Computed properties of WMo3N4 (Cmm2)

The starting structure is that of MoN (P-6m2), with 1/4 of the Mo replaced by W in one ordered arrangement.

Method
The geometry is from PBEsol (our DFT code, 420 eV cutoff) under symmetry constraints. Values from the hybrid HSE06 (our DFT code) follow a separate relaxation.

Computing times, on virtual CPUs of a shared AMD EPYC server
Method | k-points | One run
PBEsol (our DFT code) | 10×10×8 | 63 s on 1 CPU
r2SCAN (our DFT code) | 10×10×8 | 97 s on 1 CPU
OFR2 (VASP) | 10×10×8 | not given
HSE06 (our DFT code) | 8×8×7 | 76 s on 4 CPUs
HSE12+SOC (our DFT code) | 8×8×7 | 2.9 min on 16 CPUs
One run is the wall time to compute the 8-atom cell from scratch, at fixed geometry with those k-points, plus any analysis of its bands, orbitals and charges, which differs between methods.

The resistivity is only the part that phonons cause in a perfect, ordered crystal, by the Boltzmann equation with harmonic phonons and no thermal expansion. In tests, half of 74 compounds measured 1.1 to 2 times r2SCAN's value, or 1.2 to 2.1 times PBEsol's, in part from their defects. A quarter measured more, carbides often several times as much, and a few about a third less than was computed. Spin-orbit coupling is left out, and can matter with W: in tests with Ta, W, Re, Ir and Pt, leaving it out put the resistivity 4 to 36% low. With a mean free path under about 3 nm a real metal's resistivity begins to saturate. That is left out, and may be why PBEsol puts titanium's and vanadium's about 25% high. The mean over directions is the inverse of the mean conductivity, and is near a polycrystal's value. HSE06 tends to make a metal's bands too wide and its moments too large, so a GGA is often nearer to measurement.

Structure
Orthorhombic, Cmm2 (No. 35), with a = 5.672 Å, b = 5.689 Å, c = 4.930 Å
N 4c (1/4, 1/4, 0.336), 4d (0.255, 0, 0.831)
Mo 4e (0, 0.249, 0.998), 2a (0, 0, 0.502)
W 2b (0, 1/2, 0.502)

Stability
At 0 K, PBEsol finds no imaginary vibration in a supercell of 216 atoms, though r2SCAN in our DFT code finds an imaginary vibration in a supercell of 144 atoms, which may only come from too few k-points.

Properties
Formation energy (eV/atom): PBEsol gives −0.459, HSE06 gives −0.206
Volume per atom (Å³): PBEsol gives 9.94, HSE06 gives 9.91
Resistivity from phonons at 300 K (mean over directions), in μΩ cm: PBEsol gives 26.9
Bulk modulus (GPa): PBEsol gives 384

It has no band gap in PBEsol, and the states at the Fermi level are mainly Mo d. It has none in HSE06 or HSE12+SOC either.